Relaxed structures: Ba2CuSi2O7

In Ba2CuSi2O7, a fraction x of the Ba atoms was replaced by Sr. Every composition used one cell of 24 atoms with 4 of these sites, and the atoms and the lattice relaxed.

Ba2CuSi2O7 (P-421m), spin-polarized, relaxed in r2SCAN+D4:
{"group": "P-42_1m", "cell": {"a": 8.313, "c": 5.261}, "sites": [["Ba", "4e", 0.167, 0.667, 0.5081], ["Cu", "2a", 0, 0, 0], ["O", "2c", 0, 0.5, 0.1286], ["O", "4e", 0.134, 0.366, 0.7195], ["O", "8f", 0.0788, 0.1972, 0.155], ["Si", "4e", 0.1343, 0.3657, 0.0237]]}

Ba2CuSi2O7 (P-421m), spin-polarized, relaxed in r2SCAN0:
{"group": "P-42_1m", "cell": {"a": 8.277, "c": 5.282}, "sites": [["Ba", "4e", 0.1667, 0.6667, 0.5089], ["Cu", "2a", 0, 0, 0], ["O", "2c", 0, 0.5, 0.129], ["O", "4e", 0.1347, 0.3653, 0.725], ["O", "8f", 0.0786, 0.1973, 0.1562], ["Si", "4e", 0.1344, 0.3656, 0.0268]]}

Ba3SrCu2Si4O14 (Cm), spin-polarized, relaxed in PBEsol:
{"group": "Cm", "cell": {"a": 11.612, "b": 11.76, "c": 5.169, "beta": 90.31}, "sites": [["Ba", "2a", 0.1656, 0.5, 0.4907], ["Ba", "4b", 0.0035, 0.1678, 0.5064], ["Cu", "4b", 0.2497, 0.2509, 0.0039], ["O", "2a", 0.0054, 0, 0.1291], ["O", "2a", 0.1456, 0, 0.7167], ["O", "2a", 0.3693, 0.5, 0.711], ["O", "2a", 0.4902, 0, 0.8546], ["O", "4b", 0.1096, 0.3111, 0.8512], ["O", "4b", 0.1988, 0.1116, 0.1701], ["O", "4b", 0.3112, 0.3882, 0.1586], ["O", "4b", 0.3835, 0.1934, 0.8307], ["O", "4b", 0.49, 0.1291, 0.2854], ["Si", "2a", 0.1429, 0, 0.0276], ["Si", "2a", 0.3687, 0.5, 0.0221], ["Si", "4b", 0.4931, 0.133, 0.9743], ["Sr", "2a", 0.3335, 0, 0.4871]]}

Ba3SrCu2Si4O14 (Cm), spin-polarized, relaxed in r2SCAN:
{"group": "Cm", "cell": {"a": 11.645, "b": 11.791, "c": 5.207, "beta": 90.46}, "sites": [["Ba", "2a", 0.1658, 0.5, 0.4889], ["Ba", "4b", 0.0036, 0.1679, 0.5063], ["Cu", "4b", 0.2499, 0.2502, 0.0036], ["O", "2a", 0.0055, 0, 0.1247], ["O", "2a", 0.1464, 0, 0.7217], ["O", "2a", 0.369, 0.5, 0.7136], ["O", "2a", 0.4922, 0, 0.8585], ["O", "4b", 0.1087, 0.3108, 0.8563], ["O", "4b", 0.1979, 0.1112, 0.1689], ["O", "4b", 0.3124, 0.3885, 0.1536], ["O", "4b", 0.3832, 0.191, 0.832], ["O", "4b", 0.4892, 0.1293, 0.2816], ["Si", "2a", 0.1426, 0, 0.029], ["Si", "2a", 0.3693, 0.5, 0.0211], ["Si", "4b", 0.493, 0.1325, 0.9742], ["Sr", "2a", 0.3336, 0, 0.4896]]}

Ba3SrCu2Si4O14 (Cm), spin-polarized, relaxed in r2SCAN0:
{"group": "Cm", "cell": {"a": 11.576, "b": 11.712, "c": 5.207, "beta": 90.46}, "sites": [["Ba", "2a", 0.1653, 0.5, 0.4882], ["Ba", "4b", 0.0032, 0.1675, 0.507], ["Cu", "4b", 0.2501, 0.25, 0.0034], ["O", "2a", 0.0054, 0, 0.1253], ["O", "2a", 0.1471, 0, 0.7266], ["O", "2a", 0.3679, 0.5, 0.7185], ["O", "2a", 0.4927, 0, 0.8577], ["O", "4b", 0.109, 0.3106, 0.8542], ["O", "4b", 0.1976, 0.1114, 0.1709], ["O", "4b", 0.3124, 0.3883, 0.1557], ["O", "4b", 0.3833, 0.1909, 0.83], ["O", "4b", 0.4894, 0.13, 0.2768], ["Si", "2a", 0.1427, 0, 0.0322], ["Si", "2a", 0.3689, 0.5, 0.0243], ["Si", "4b", 0.4932, 0.1328, 0.971], ["Sr", "2a", 0.3337, 0, 0.4894]]}

BaSrCuSi2O7 (P21), spin-polarized, relaxed in PBEsol:
{"group": "P2_1", "cell": {"a": 5.109, "b": 8.207, "c": 8.226, "beta": 90.62}, "sites": [["Ba", "2a", 0.4916, 0.6707, 0.9125], ["Cu", "2a", 0.002, 0.4991, 0.2495], ["O", "2a", 0.1431, 0.9976, 0.2627], ["O", "2a", 0.1476, 0.9216, 0.9534], ["O", "2a", 0.1656, 0.3059, 0.3396], ["O", "2a", 0.1709, 0.6943, 0.1772], ["O", "2a", 0.1835, 0.0816, 0.5654], ["O", "2a", 0.2829, 0.6323, 0.6005], ["O", "2a", 0.2905, 0.3645, 0.8666], ["Si", "2a", 0.024, 0.8638, 0.1266], ["Si", "2a", 0.0318, 0.1345, 0.3977], ["Sr", "2a", 0.4918, 0.3342, 0.5815]]}

BaSrCuSi2O7 (P21), spin-polarized, relaxed in r2SCAN:
{"group": "P2_1", "cell": {"a": 5.141, "b": 8.228, "c": 8.246, "beta": 90.81}, "sites": [["Ba", "2a", 0.4904, 0.6709, 0.9128], ["Cu", "2a", 0.0021, 0.4994, 0.2507], ["O", "2a", 0.1394, 0.9994, 0.2611], ["O", "2a", 0.1409, 0.9207, 0.9542], ["O", "2a", 0.1635, 0.3051, 0.3405], ["O", "2a", 0.1679, 0.6965, 0.1798], ["O", "2a", 0.1835, 0.0793, 0.5635], ["O", "2a", 0.2779, 0.6324, 0.5995], ["O", "2a", 0.2879, 0.3636, 0.8656], ["Si", "2a", 0.0232, 0.8643, 0.1274], ["Si", "2a", 0.0334, 0.1341, 0.3973], ["Sr", "2a", 0.4939, 0.3343, 0.5813]]}

BaSrCuSi2O7 (P21), spin-polarized, relaxed in r2SCAN+D4:
{"group": "P2_1", "cell": {"a": 5.12, "b": 8.209, "c": 8.228, "beta": 90.86}, "sites": [["Ba", "2a", 0.4903, 0.671, 0.9126], ["Cu", "2a", 0.0023, 0.4994, 0.2508], ["O", "2a", 0.1397, 0.9995, 0.2611], ["O", "2a", 0.1411, 0.9206, 0.9541], ["O", "2a", 0.1644, 0.3054, 0.3408], ["O", "2a", 0.169, 0.6964, 0.1802], ["O", "2a", 0.185, 0.0791, 0.5638], ["O", "2a", 0.2785, 0.6324, 0.5992], ["O", "2a", 0.2889, 0.3634, 0.8655], ["Si", "2a", 0.0232, 0.8641, 0.1274], ["Si", "2a", 0.0338, 0.1342, 0.3977], ["Sr", "2a", 0.4944, 0.3345, 0.5814]]}

BaSrCuSi2O7 (P21), spin-polarized, relaxed in r2SCAN0:
{"group": "P2_1", "cell": {"a": 5.14, "b": 8.18, "c": 8.193, "beta": 90.85}, "sites": [["Ba", "2a", 0.4896, 0.67, 0.9128], ["Cu", "2a", 0.0022, 0.4997, 0.2511], ["O", "2a", 0.1402, 0.9996, 0.2606], ["O", "2a", 0.1429, 0.9208, 0.9537], ["O", "2a", 0.1658, 0.3053, 0.3399], ["O", "2a", 0.1698, 0.6966, 0.18], ["O", "2a", 0.1853, 0.0792, 0.5632], ["O", "2a", 0.2729, 0.6333, 0.5992], ["O", "2a", 0.2832, 0.3628, 0.8666], ["Si", "2a", 0.0264, 0.8642, 0.1269], ["Si", "2a", 0.0367, 0.1345, 0.3971], ["Sr", "2a", 0.4937, 0.334, 0.5818]]}

BaSr3Cu2Si4O14 (Cm), spin-polarized, relaxed in PBEsol:
{"group": "Cm", "cell": {"a": 11.637, "b": 11.453, "c": 5.064, "beta": 90.55}, "sites": [["Ba", "2a", 0.3329, 0, 0.508], ["Cu", "4b", 0.2506, 0.2501, 0.005], ["O", "2a", 0.0062, 0.5, 0.1408], ["O", "2a", 0.1224, 0, 0.2897], ["O", "2a", 0.3628, 0.5, 0.2809], ["O", "2a", 0.4949, 0.5, 0.8444], ["O", "4b", 0.0083, 0.3615, 0.7137], ["O", "4b", 0.1165, 0.3046, 0.1855], ["O", "4b", 0.1876, 0.1139, 0.8371], ["O", "4b", 0.3026, 0.3864, 0.8197], ["O", "4b", 0.3925, 0.1964, 0.1653], ["Si", "2a", 0.1283, 0, 0.9725], ["Si", "2a", 0.3604, 0.5, 0.9633], ["Si", "4b", 0.0062, 0.3617, 0.031], ["Sr", "2a", 0.1676, 0.5, 0.5057], ["Sr", "4b", 0.498, 0.3345, 0.49]]}

BaSr3Cu2Si4O14 (Cm), spin-polarized, relaxed in r2SCAN:
{"group": "Cm", "cell": {"a": 11.664, "b": 11.479, "c": 5.093, "beta": 90.67}, "sites": [["Ba", "2a", 0.3327, 0, 0.5093], ["Cu", "4b", 0.2505, 0.2507, 0.0048], ["O", "2a", 0.0048, 0.5, 0.137], ["O", "2a", 0.1222, 0, 0.2871], ["O", "2a", 0.3623, 0.5, 0.276], ["O", "2a", 0.4949, 0.5, 0.8476], ["O", "4b", 0.0089, 0.3609, 0.7175], ["O", "4b", 0.1167, 0.3066, 0.1839], ["O", "4b", 0.1865, 0.1136, 0.8416], ["O", "4b", 0.3037, 0.3867, 0.8206], ["O", "4b", 0.3932, 0.1962, 0.1617], ["Si", "2a", 0.1277, 0, 0.9731], ["Si", "2a", 0.3608, 0.5, 0.9615], ["Si", "4b", 0.0063, 0.3621, 0.0315], ["Sr", "2a", 0.1676, 0.5, 0.5042], ["Sr", "4b", 0.4979, 0.3345, 0.4904]]}

BaSr3Cu2Si4O14 (Cm), spin-polarized, relaxed in r2SCAN0:
{"group": "Cm", "cell": {"a": 11.587, "b": 11.413, "c": 5.09, "beta": 90.7}, "sites": [["Ba", "2a", 0.3332, 0, 0.5103], ["Cu", "4b", 0.2504, 0.2509, 0.0047], ["O", "2a", 0.0045, 0.5, 0.1377], ["O", "2a", 0.123, 0, 0.2825], ["O", "2a", 0.3618, 0.5, 0.2711], ["O", "2a", 0.495, 0.5, 0.8465], ["O", "4b", 0.0086, 0.3602, 0.7223], ["O", "4b", 0.1166, 0.3069, 0.1856], ["O", "4b", 0.1866, 0.1137, 0.8398], ["O", "4b", 0.3038, 0.3866, 0.8187], ["O", "4b", 0.3927, 0.196, 0.1638], ["Si", "2a", 0.1281, 0, 0.9699], ["Si", "2a", 0.3608, 0.5, 0.9582], ["Si", "4b", 0.006, 0.362, 0.0347], ["Sr", "2a", 0.1675, 0.5, 0.5044], ["Sr", "4b", 0.4983, 0.3346, 0.49]]}

Sr2CuSi2O7 (P-421m), spin-polarized, relaxed in HSE06:
{"group": "P-42_1m", "cell": {"a": 8.122, "c": 5.077}, "sites": [["Cu", "2a", 0, 0, 0], ["O", "2c", 0, 0.5, 0.1529], ["O", "4e", 0.1354, 0.3645, 0.7239], ["O", "8f", 0.0811, 0.1931, 0.1793], ["Si", "4e", 0.1363, 0.3637, 0.0388], ["Sr", "4e", 0.1665, 0.6665, 0.5094]]}

Sr2CuSi2O7 (P-421m), spin-polarized, relaxed in PBEsol:
{"group": "P-42_1m", "cell": {"a": 8.11, "c": 5.023}, "sites": [["Cu", "2a", 0, 0, 0], ["O", "2c", 0, 0.5, 0.1543], ["O", "4e", 0.1345, 0.3655, 0.7154], ["O", "8f", 0.0819, 0.1917, 0.1801], ["Si", "4e", 0.1367, 0.3633, 0.0353], ["Sr", "4e", 0.1661, 0.6661, 0.5086]]}

Sr2CuSi2O7 (P-421m), spin-polarized, relaxed in r2SCAN+D4:
{"group": "P-42_1m", "cell": {"a": 8.107, "c": 5.028}, "sites": [["Cu", "2a", 0, 0, 0], ["O", "2c", 0, 0.5, 0.1518], ["O", "4e", 0.135, 0.365, 0.7189], ["O", "8f", 0.081, 0.1928, 0.1793], ["Si", "4e", 0.1364, 0.3636, 0.0368], ["Sr", "4e", 0.1661, 0.6661, 0.508]]}

Sr2CuSi2O7 (P-421m), spin-polarized, relaxed in r2SCAN0:
{"group": "P-42_1m", "cell": {"a": 8.076, "c": 5.043}, "sites": [["Cu", "2a", 0, 0, 0], ["O", "2c", 0, 0.5, 0.1523], ["O", "4e", 0.1355, 0.3645, 0.7241], ["O", "8f", 0.0808, 0.193, 0.1799], ["Si", "4e", 0.1364, 0.3636, 0.0396], ["Sr", "4e", 0.1661, 0.6661, 0.5085]]}
